Crystal record: Na2Mn3P2Cl2 (C2/c)

This crystal was derived from Na2Ni3P2Cl2 (C2/c; itself made from K2Ni3S4 by substitution) by replacing Ni by Mn.

Structure relaxed by PBEsol in the program VASP. Relaxed separately: the machine-learned potential PET-OMat-S.

Computing times, on virtual CPUs of a shared server
Method | k-points | One run
PBEsol (VASP) | 6×6×6 | 10 min on 16 CPUs
PET-OMat-S | n/a | under 1 s on 1 CPU
One run is the wall time to compute the 18-atom cell from scratch, at fixed geometry with those k-points, plus any analysis of its bands, orbitals and charges, which differs between methods.

The density of states is a broadened average over interpolated bands, and can be 20% or more from the value at the Fermi level itself. The formation energy's elemental references include antiferromagnetic fcc Mn and orthorhombic P. The spins were started parallel, and another order may lie lower.

data_Na2Mn3P2Cl2
_symmetry_space_group_name_H-M 'C2/c'
_symmetry_Int_Tables_number 15
_cell_length_a 5.553
_cell_length_b 24.574
_cell_length_c 5.406
_cell_angle_alpha 90
_cell_angle_beta 119.87
_cell_angle_gamma 90
loop_
_atom_site_label
_atom_site_fract_x
_atom_site_fract_y
_atom_site_fract_z
Na1 0 0.1901 0.25
Na2 0 0.0481 0.25
P1 0.1515 0.4503 0.077
Cl1 0.1666 0.3096 0.0888
Mn1 0 0.3843 0.25
Mn2 0 0.1143 0.75
Mn3 0 0.6157 0.25

Property | Method and value
Formation energy (eV/atom) | PBEsol gives −0.396, PET-OMat-S gives −0.472
Spin moment per atom (μB) | PBEsol gives 0.92
Volume per atom (Å³) | PBEsol gives 17.77, PET-OMat-S gives 19.57
Density of states within 0.4 eV of E_F (states/eV per atom) | PBEsol gives 0.40

It has no band gap in PBEsol, and the states at the Fermi level are mainly Mn d.

At 0 K, PET-OMat-S finds it unstable against strain.